Computed properties of Lu8O8H7F (R3m)

This crystal was built from HoOF (R-3m) by replacing Ho by Lu, then replacing 87.5% of the F by H in an ordered pattern.

Method
We optimised the atoms and lattice with plane-wave HSE06, keeping the symmetry. We then ran the hybrid DD-RSH-CAM+SOC on the result. For comparison we relaxed it with r2SCAN.

Computing times, on virtual CPUs of a shared AMD EPYC server
Method | k-points | One run
HSE06 | 4×4×4 | 83 s on 6 CPUs
r2SCAN | 4×4×4 | 1.7 min on 1 CPU
r2SCAN+rVV10 | 4×4×4 | 40 s on 2 CPUs
DD-RSH-CAM+SOC | 2×2×2 | 4.8 min on 4 CPUs
One run is the wall time to compute the 24-atom cell from scratch, at fixed geometry with those k-points, plus any analysis of its bands, orbitals and charges, which differs between methods. One run of DD-RSH-CAM+SOC leaves out the run for its permittivity.

DD-RSH-CAM is a range-separated dielectric-dependent hybrid on PBE, with full exact exchange at short range and a share 1/ε∞ at long range. Its range is here the published mean, and isn't fitted. By the cell's electronic permittivity in r2SCAN, 1/ε∞ is 22.9%.

Structure
Trigonal, R3m (No. 160, hexagonal axes), with a = 7.384 Å, c = 18.198 Å
O 9b (0.3339, 0.1669, 0.0476), 3a (0, 0, 0.3817), 9b (0.3324, 0.1662, 0.2852), 3a (0, 0, 0.6190)
F 3a (0, 0, 0.1342)
H 9b (0.5003, 0.0007, 0.1320), 3a (0, 0, 0.8673), 9b (0.1708, 0.3415, 0.2012)
Lu 9b (0.0014, 0.5007, 0.2557), 3a (0, 0, 0.2576), 9b (0.1675, 0.3350, 0.0771), 3a (0, 0, 0.7440)

Properties
Property | Method and value
Band gap (eV) | HSE06 gives 4.32, r2SCAN gives 3.47, DD-RSH-CAM+SOC gives 5.34
Formation energy (eV/atom) | HSE06 gives −2.545, r2SCAN gives −2.663
Volume per atom (Å³) | HSE06 gives 11.93, r2SCAN gives 11.78
Harmonic-mean electron mass (m_e) | HSE06 gives 0.851, r2SCAN gives 0.860
Harmonic-mean hole mass (m_e) | HSE06 gives 1.11, r2SCAN gives 1.19

In HSE06 the gap is nearly direct in this ordered cell.

Stability
At 0 K, PBEsol in a DFT program finds no imaginary vibration at the zone centre. Its HSE06 energy of mixing from LuOF and LuOH in the R-3m structure is +4 meV/atom.